Relaxed structures: Na2ScO6Cl

In Na2ScO6Cl, every Na atom was replaced by Li, K, Rb or Cs. Each began in the structure of Na2ScO6Cl, and the atoms and the lattice relaxed within its symmetry.

Na2ScO6Cl (R-3), relaxed in optB88-vdW (VASP):
{"group": "R-3", "cell": {"a": 5.295, "c": 12.775}, "sites": [["Cl", "3b", 0, 0, 0.5], ["Na", "6c", 0, 0, 0.2523], ["O", "18f", 0.0387, 0.5821, 0.2434], ["Sc", "3a", 0, 0, 0]]}

Na2ScO6Cl (R-3), relaxed in SCAN+rVV10 (VASP):
{"group": "R-3", "cell": {"a": 5.216, "c": 12.632}, "sites": [["Cl", "3b", 0, 0, 0.5], ["Na", "6c", 0, 0, 0.2514], ["O", "18f", 0.0406, 0.5774, 0.2422], ["Sc", "3a", 0, 0, 0]]}

Na2ScO6Cl (R-3), relaxed in sX-LDA (VASP):
{"group": "R-3", "cell": {"a": 5.106, "c": 12.427}, "sites": [["Cl", "3b", 0, 0, 0.5], ["Na", "6c", 0, 0, 0.2515], ["O", "18f", 0.0431, 0.573, 0.2409], ["Sc", "3a", 0, 0, 0]]}

Na2ScO6Cl (R-3), relaxed in LDA (CP2K):
{"group": "R-3", "cell": {"a": 5.181, "c": 12.552}, "sites": [["Cl", "3b", 0, 0, 0.5], ["Na", "6c", 0, 0, 0.2505], ["O", "18f", 0.0381, 0.5757, 0.2428], ["Sc", "3a", 0, 0, 0]]}

Li2ScO6Cl (R-3), relaxed in PBEsol (our DFT code):
{"group": "R-3", "cell": {"a": 5.039, "c": 12.359}, "sites": [["Cl", "3b", 0, 0, 0.5], ["Li", "6c", 0, 0, 0.2747], ["O", "18f", 0.0303, 0.2828, 0.5787], ["Sc", "3a", 0, 0, 0]]}

Li2ScO6Cl (R-3), relaxed in r2SCAN (our DFT code):
{"group": "R-3", "cell": {"a": 5.042, "c": 12.394}, "sites": [["Cl", "3b", 0, 0, 0.5], ["Li", "6c", 0, 0, 0.2758], ["O", "18f", 0.0287, 0.2817, 0.5783], ["Sc", "3a", 0, 0, 0]]}

Li2ScO6Cl (R-3), relaxed in optB88-vdW (VASP):
{"group": "R-3", "cell": {"a": 5.083, "c": 12.53}, "sites": [["Cl", "3b", 0, 0, 0.5], ["Li", "6c", 0, 0, 0.2742], ["O", "18f", 0.0257, 0.2842, 0.5793], ["Sc", "3a", 0, 0, 0]]}

Li2ScO6Cl (R-3), relaxed in SCAN+rVV10 (VASP):
{"group": "R-3", "cell": {"a": 5.022, "c": 12.345}, "sites": [["Cl", "3b", 0, 0, 0.5], ["Li", "6c", 0, 0, 0.2776], ["O", "18f", 0.0267, 0.281, 0.5785], ["Sc", "3a", 0, 0, 0]]}

K2ScO6Cl (Fm-3m), unstable to distortion according to a learned potential, relaxed in PBEsol (our DFT code):
{"group": "Fm-3m", "cell": {"a": 7.595}, "sites": [["Cl", "4b", 0, 0, 0.5], ["K", "8c", 0.25, 0.25, 0.25], ["O", "24e", 0, 0, 0.2781], ["Sc", "4a", 0, 0, 0]]}

K2ScO6Cl (Fm-3m), unstable to distortion according to a learned potential, relaxed in r2SCAN (our DFT code):
{"group": "Fm-3m", "cell": {"a": 7.624}, "sites": [["Cl", "4b", 0, 0, 0.5], ["K", "8c", 0.25, 0.25, 0.25], ["O", "24e", 0, 0, 0.2787], ["Sc", "4a", 0, 0, 0]]}

K2ScO6Cl (Fm-3m), unstable to distortion according to a learned potential, relaxed in optB88-vdW (VASP):
{"group": "Fm-3m", "cell": {"a": 7.7}, "sites": [["Cl", "4b", 0, 0, 0.5], ["K", "8c", 0.25, 0.25, 0.25], ["O", "24e", 0, 0, 0.2761], ["Sc", "4a", 0, 0, 0]]}

K2ScO6Cl (Fm-3m), unstable to distortion according to a learned potential, relaxed in SCAN+rVV10 (VASP):
{"group": "Fm-3m", "cell": {"a": 7.603}, "sites": [["Cl", "4b", 0, 0, 0.5], ["K", "8c", 0.25, 0.25, 0.25], ["O", "24e", 0, 0, 0.2788], ["Sc", "4a", 0, 0, 0]]}

Rb2ScO6Cl (Fm-3m), unstable to distortion according to a learned potential, relaxed in PBEsol (our DFT code):
{"group": "Fm-3m", "cell": {"a": 7.766}, "sites": [["Cl", "4b", 0, 0, 0.5], ["O", "24e", 0, 0, 0.2798], ["Rb", "8c", 0.25, 0.25, 0.25], ["Sc", "4a", 0, 0, 0]]}

Rb2ScO6Cl (Fm-3m), unstable to distortion according to a learned potential, relaxed in r2SCAN (our DFT code):
{"group": "Fm-3m", "cell": {"a": 7.807}, "sites": [["Cl", "4b", 0, 0, 0.5], ["O", "24e", 0, 0, 0.2806], ["Rb", "8c", 0.25, 0.25, 0.25], ["Sc", "4a", 0, 0, 0]]}

Rb2ScO6Cl (Fm-3m), unstable to distortion according to a learned potential, relaxed in optB88-vdW (VASP):
{"group": "Fm-3m", "cell": {"a": 7.993}, "sites": [["Cl", "4b", 0, 0, 0.5], ["O", "24e", 0, 0, 0.2697], ["Rb", "8c", 0.25, 0.25, 0.25], ["Sc", "4a", 0, 0, 0]]}

Rb2ScO6Cl (Fm-3m), unstable to distortion according to a learned potential, relaxed in SCAN+rVV10 (VASP):
{"group": "Fm-3m", "cell": {"a": 7.783}, "sites": [["Cl", "4b", 0, 0, 0.5], ["O", "24e", 0, 0, 0.2807], ["Rb", "8c", 0.25, 0.25, 0.25], ["Sc", "4a", 0, 0, 0]]}

Cs2ScO6Cl (Fm-3m), unstable to distortion according to a learned potential, relaxed in PBEsol (our DFT code):
{"group": "Fm-3m", "cell": {"a": 8.186}, "sites": [["Cl", "4b", 0, 0, 0.5], ["Cs", "8c", 0.25, 0.25, 0.25], ["O", "24e", 0, 0, 0.2638], ["Sc", "4a", 0, 0, 0]]}

Cs2ScO6Cl (Fm-3m), unstable to distortion according to a learned potential, relaxed in r2SCAN (our DFT code):
{"group": "Fm-3m", "cell": {"a": 8.112}, "sites": [["Cl", "4b", 0, 0, 0.5], ["Cs", "8c", 0.25, 0.25, 0.25], ["O", "24e", 0, 0, 0.285], ["Sc", "4a", 0, 0, 0]]}

Cs2ScO6Cl (Fm-3m), unstable to distortion according to a learned potential, relaxed in optB88-vdW (VASP):
{"group": "Fm-3m", "cell": {"a": 8.354}, "sites": [["Cl", "4b", 0, 0, 0.5], ["Cs", "8c", 0.25, 0.25, 0.25], ["O", "24e", 0, 0, 0.2598], ["Sc", "4a", 0, 0, 0]]}

Cs2ScO6Cl (Fm-3m), unstable to distortion according to a learned potential, relaxed in SCAN+rVV10 (VASP):
{"group": "Fm-3m", "cell": {"a": 8.083}, "sites": [["Cl", "4b", 0, 0, 0.5], ["Cs", "8c", 0.25, 0.25, 0.25], ["O", "24e", 0, 0, 0.2848], ["Sc", "4a", 0, 0, 0]]}

Cs2ScO6Cl (Fm-3m), unstable to distortion according to a learned potential, relaxed in sX-LDA (VASP):
{"group": "Fm-3m", "cell": {"a": 7.899}, "sites": [["Cl", "4b", 0, 0, 0.5], ["Cs", "8c", 0.25, 0.25, 0.25], ["O", "24e", 0, 0, 0.2889], ["Sc", "4a", 0, 0, 0]]}

Cs2ScO6Cl (Fm-3m), unstable to distortion according to a learned potential, relaxed in LDA (CP2K):
{"group": "Fm-3m", "cell": {"a": 8.124}, "sites": [["Cl", "4b", 0, 0, 0.5], ["Cs", "8c", 0.25, 0.25, 0.25], ["O", "24e", 0, 0, 0.2632], ["Sc", "4a", 0, 0, 0]]}
